Trigonal Ca2PdAu3Ga2 from first principles

Ca2PdAu3Ga2 was built from Ca2PdAu3In2 (P3m1) by replacing In by Ga.

Method
The geometry is from r2SCAN (our DFT code, 500 eV cutoff) under symmetry constraints. Values from PBEsol (our DFT code), the hybrid HSEsol+SOC (our DFT code) and the machine-learned potential MACE-MPA-0 follow a separate relaxation.

Computing times, on virtual CPUs of a shared AMD EPYC server
Method | k-points | One run
r2SCAN (our DFT code) | 10×10×4 | 1.7 min on 1 CPU
PBEsol (our DFT code) | 10×10×4 | 54 s on 1 CPU
LAK (VASP) | 10×10×4 | not given
HSE06 (our DFT code) | 8×8×3 | 68 s on 6 CPUs
HSEsol+SOC (our DFT code) | 8×8×3 | 3.5 min on 16 CPUs
MACE-MPA-0 | n/a | under 1 s on 1 CPU
One run is the wall time to compute the 8-atom cell from scratch, at fixed geometry with those k-points, plus any analysis of its bands, orbitals and charges, which differs between methods.

r2SCAN: This metal's shear constants change too much with the k-mesh or smearing to give. HSEsol+SOC tends to make a metal's bands too wide and its moments too large, so a GGA is often nearer to measurement. HSEsol is HSE06's screened hybrid on PBEsol in place of PBE. The density of states is a broadened average over interpolated bands, and can be 20% or more from the value at the Fermi level itself.

Structure
The crystal is trigonal (P3m1). Its primitive cell in POSCAR format:
Ca2PdAu3Ga2
1.0
4.4674 0 0
-2.2337 3.8689 0
0 0 9.3421
Ca Pd Ga Au
2 1 2 3
Direct
0 0 0.0006
0.3333 0.6667 0.4968
0 0 0.3206
0.6667 0.3333 0.2636
0.6667 0.3333 0.746
0 0 0.6644
0.3333 0.6667 0.1741
0.3333 0.6667 0.8322

Stability
At 0 K, PBEsol finds no imaginary vibration at the zone centre.

Properties
Property | Method and value
Formation energy (eV/atom) | r2SCAN gives −0.672, PBEsol gives −0.644, MACE-MPA-0 gives −0.659
Volume per atom (Å³) | r2SCAN gives 20.18, PBEsol gives 19.65, HSEsol+SOC gives 19.67, MACE-MPA-0 gives 20.84
Bulk modulus (GPa) | r2SCAN gives 75, PBEsol gives 81, MACE-MPA-0 gives 58
Density of states at E_F (states/eV per atom) | r2SCAN gives 0.45, PBEsol gives 0.47, HSEsol+SOC gives 0.40
Highest phonon at Γ (cm⁻¹) | PBEsol gives 217, MACE-MPA-0 gives 180

It has no band gap in r2SCAN. It has none in HSE06 or HSEsol+SOC either.